Relaxed structures: Ga2Al3NAs4

In Ga2Al3NAs4, every As atom was replaced by P or Sb. Each began in the structure of Ga2Al3NAs4, and the atoms and the lattice relaxed within its symmetry.

Ga2Al3NAs4 (R3m), unstable to distortion according to a learned potential, relaxed in r2SCAN (VASP):
{"group": "R3m", "cell": {"a": 3.85, "c": 47.095}, "sites": [["Al", "3a", 0, 0, 0.2078], ["Al", "3a", 0, 0, 0.4], ["Al", "3a", 0, 0, 0.5909], ["As", "3a", 0, 0, 0.1562], ["As", "3a", 0, 0, 0.3481], ["As", "3a", 0, 0, 0.7523], ["As", "3a", 0, 0, 0.9439], ["Ga", "3a", 0, 0, 0.8041], ["Ga", "3a", 0, 0, 0.9956], ["N", "3a", 0, 0, 0.551]]}

Ga2Al3NAs4 (R3m), unstable to distortion according to a learned potential, relaxed in PBEsol (VASP):
{"group": "R3m", "cell": {"a": 3.847, "c": 47.142}, "sites": [["Al", "3a", 0, 0, 0.2081], ["Al", "3a", 0, 0, 0.4], ["Al", "3a", 0, 0, 0.5907], ["As", "3a", 0, 0, 0.1563], ["As", "3a", 0, 0, 0.348], ["As", "3a", 0, 0, 0.7525], ["As", "3a", 0, 0, 0.9439], ["Ga", "3a", 0, 0, 0.8042], ["Ga", "3a", 0, 0, 0.9955], ["N", "3a", 0, 0, 0.5507]]}

Ga2Al3NP4 (R3m), unstable to distortion according to a learned potential, relaxed in PBEsol (VASP):
{"group": "R3m", "cell": {"a": 3.716, "c": 45.617}, "sites": [["Al", "3a", 0, 0, 0.408], ["Al", "3a", 0, 0, 0.6], ["Al", "3a", 0, 0, 0.7931], ["Ga", "3a", 0, 0, 0.0038], ["Ga", "3a", 0, 0, 0.1964], ["N", "3a", 0, 0, 0.4495], ["P", "3a", 0, 0, 0.0551], ["P", "3a", 0, 0, 0.2478], ["P", "3a", 0, 0, 0.6518], ["P", "3a", 0, 0, 0.8446]]}

Ga2Al3NSb4 (R3m), unstable to distortion according to a learned potential, relaxed in PBEsol (VASP):
{"group": "R3m", "cell": {"a": 4.128, "c": 50.816}, "sites": [["Al", "3a", 0, 0, 0.4125], ["Al", "3a", 0, 0, 0.6001], ["Al", "3a", 0, 0, 0.7896], ["Ga", "3a", 0, 0, 0.0057], ["Ga", "3a", 0, 0, 0.1947], ["N", "3a", 0, 0, 0.4491], ["Sb", "3a", 0, 0, 0.0571], ["Sb", "3a", 0, 0, 0.2465], ["Sb", "3a", 0, 0, 0.6525], ["Sb", "3a", 0, 0, 0.8422]]}

Ga2Al3NP4 (R3m), held on the lattice of Ga2Al3NAs4, relaxed in r2SCAN (VASP):
{"group": "R3m", "cell": {"a": 3.85, "c": 47.09}, "sites": [["Al", "3a", 0, 0, 0.4077], ["Al", "3a", 0, 0, 0.6], ["Al", "3a", 0, 0, 0.7933], ["Ga", "3a", 0, 0, 0.0037], ["Ga", "3a", 0, 0, 0.1965], ["N", "3a", 0, 0, 0.4484], ["P", "3a", 0, 0, 0.0554], ["P", "3a", 0, 0, 0.2483], ["P", "3a", 0, 0, 0.6519], ["P", "3a", 0, 0, 0.8448]]}

Ga2Al3NP4 (R3m), held on the lattice of Ga2Al3NAs4, relaxed in PBEsol (VASP):
{"group": "R3m", "cell": {"a": 3.848, "c": 47.14}, "sites": [["Al", "3a", 0, 0, 0.2068], ["Al", "3a", 0, 0, 0.4], ["Al", "3a", 0, 0, 0.5922], ["Ga", "3a", 0, 0, 0.8036], ["Ga", "3a", 0, 0, 0.9962], ["N", "3a", 0, 0, 0.5514], ["P", "3a", 0, 0, 0.1552], ["P", "3a", 0, 0, 0.3481], ["P", "3a", 0, 0, 0.7519], ["P", "3a", 0, 0, 0.9447]]}
